Computed properties of Pb3S2Se (P21/m)

The starting structure is that of PbS (Fm-3m), with 1/3 of the S replaced by Se in one ordered arrangement.

Method
VASP relaxed the cell in r2SCAN, with PBE PAW potentials (S, Se, Pb_d), a 450 eV cutoff, Gaussian smearing of 0.02 eV. That geometry also served for the hybrid HSE06 (VASP). A copy was also relaxed with PBEsol (VASP) and the machine-learned potential PET-MAD-S 1.6.

Computing times, on virtual CPUs of a shared Intel Xeon server
Method | k-points | One run
r2SCAN (VASP) | 3×6×2 | not given
r2SCAN (GPAW) | 3×6×2 | 3.9 min on 8 CPUs
PBEsol (VASP) | 3×6×2 | not given
LAK (VASP) | 3×6×2 | not given
MGGAC (VASP) | 3×6×2 | not given
HSE06 (VASP) | 2×3×1 | not given
HSE12s (VASP) | 2×3×1 | not given
PET-MAD-S 1.6 | n/a | under 1 s on 1 CPU
One run is the wall time to compute the 12-atom cell from scratch, at fixed geometry with those k-points, plus any analysis of its bands, orbitals and charges, which differs between methods.

Spin-orbit coupling is left out of the properties listed below, though the crystal holds Pb. The formation energy's elemental references include the S8 molecule.

Properties
Property | r2SCAN | HSE06 | PBEsol | PET-MAD-S 1.6
Band gap (eV) | 0.69 | 0.85 | 0.19 | n/a
Formation energy (eV/atom) | −0.674 | n/a | −0.544 | −0.697
Volume per atom (Å³) | 27.59 | n/a | 26.60 | 27.67
Bulk modulus (GPa) | n/a | n/a | 58 | 53
Shear modulus (GPa) | n/a | n/a | 32 | 25
Debye temperature from elasticity (K) | n/a | n/a | 222 | 200

In r2SCAN the gap is direct; the valence edge is mainly S p and Pb s; the conduction edge is mainly Pb p.

Stability
The polar vibrations of monochalcogenides of Ge, Sn or Pb are sensitive to the pseudopotential, the basis and, with a narrow gap or none, the k-mesh. Under one functional, two programs can differ on them by tens of cm⁻¹, and even on whether the cell is stable, so a difference between methods needn't come from the functional. At 0 K, PBEsol finds no imaginary vibration at the zone centre.

Structure
The crystal is monoclinic (P21/m). Its primitive cell in POSCAR format:
Pb3S2Se
1.0
7.4014 0 -0.0033
0 4.2721 0
-0.0047 0 10.469
S Se Pb
4 2 6
Direct
0.0837 0.25 0.829
0.9163 0.75 0.171
0.7506 0.25 0.5029
0.2494 0.75 0.4971
0.5833 0.75 0.8336
0.4167 0.25 0.1664
0.0785 0.25 0.3359
0.9215 0.75 0.6641
0.7595 0.25 0.0036
0.5884 0.75 0.339
0.4116 0.25 0.661
0.2405 0.75 0.9964